Relaxed structures: PtCu

A uniaxial stress strained PtCu along [0001]. Positive strain is tensile. Indices refer to the conventional cell of the ordered crystal (R-3m). On the cubic axes of the simpler crystal in which Cu and Pt aren't told apart, [0001] is of the type <111>. The atoms and the rest of the lattice relaxed, so that the only stress is the imposed one.

PtCu (R-3m), -2% uniaxial strain along [0001], relaxed in PBE (GPAW):
{"group": "R-3m", "cell": {"a": 2.755, "c": 12.697}, "sites": [["Cu", "3a", 0, 0, 0], ["Pt", "3b", 0, 0, 0.5]]}

PtCu (R-3m), -1% uniaxial strain along [0001], relaxed in PBE (GPAW):
{"group": "R-3m", "cell": {"a": 2.748, "c": 12.826}, "sites": [["Cu", "3a", 0, 0, 0], ["Pt", "3b", 0, 0, 0.5]]}

PtCu (R-3m), +1% uniaxial strain along [0001], relaxed in PBE (GPAW):
{"group": "R-3m", "cell": {"a": 2.734, "c": 13.085}, "sites": [["Cu", "3a", 0, 0, 0], ["Pt", "3b", 0, 0, 0.5]]}

PtCu (R-3m), +2% uniaxial strain along [0001], relaxed in PBE (GPAW):
{"group": "R-3m", "cell": {"a": 2.728, "c": 13.215}, "sites": [["Cu", "3a", 0, 0, 0], ["Pt", "3b", 0, 0, 0.5]]}

PtCu (R-3m), +2% uniaxial strain along [0001], other dimensions held, relaxed in PBE (GPAW):
{"group": "R-3m", "cell": {"a": 2.741, "c": 13.215}, "sites": [["Cu", "3a", 0, 0, 0], ["Pt", "3b", 0, 0, 0.5]]}
